Relaxed structures: NiV2O6

Sheets with different numbers of (001) layers were taken from layered NiV2O6, stacked as in the bulk. Indices refer to the conventional cell of the ordered crystal (C2/m). Each sheet stands free in vacuum, and its atoms and in-plane lattice relaxed.

NiV2O6 (C2/m), spin-polarized, relaxed in rev-vdW-DF2 (VASP):
{"group": "C2/m", "cell": {"a": 9.949, "b": 3.147, "c": 7.481, "beta": 112.26}, "sites": [["Ni", "2a", 0, 0, 0], ["O", "4i", 0.0819, 0, 0.8012], ["O", "4i", 0.1312, 0.5, 0.1369], ["O", "4i", 0.1679, 0.5, 0.5637], ["V", "4i", 0.1971, 0, 0.6902]]}

A sheet of NiV2O6 (C2/m), 1 layer, spin-polarized, relaxed in rev-vdW-DF2 (VASP):
9
Lattice="3.0873 0 0 -1.5436 4.7886 0 0 0 18.9848" pbc="T T F"
O -0.039 1.836 6.451
V 1.505 2.102 7.326
O 1.505 3.652 7.902
O 1.505 1.056 8.679
Ni 3.049 0 9.492
O -0.039 3.732 10.306
O -0.039 1.137 11.083
V -0.039 2.687 11.659
O 1.505 2.953 12.534

A sheet of NiV2O6 (C2/m), 2 layers, spin-polarized, relaxed in rev-vdW-DF2 (VASP):
18
Lattice="3.1065 0 0 -1.5532 4.9106 0 0 0 26.2044" pbc="T T F"
O -0.039 1.783 6.466
V 1.514 1.989 7.347
O 1.514 3.493 8.029
O 1.514 0.838 8.609
Ni 1.514 4.768 9.508
O -0.039 3.793 10.412
O -0.039 1.138 10.977
V -0.039 2.636 11.669
O 1.514 2.774 12.559
O -0.039 4.798 13.646
V 3.067 0.026 14.535
O -0.039 1.523 15.228
O 1.514 3.779 15.793
Ni -0.039 2.804 16.696
O 1.514 1.824 17.595
O -0.039 4.079 18.175
V 1.514 0.672 18.858
O -0.039 0.878 19.739
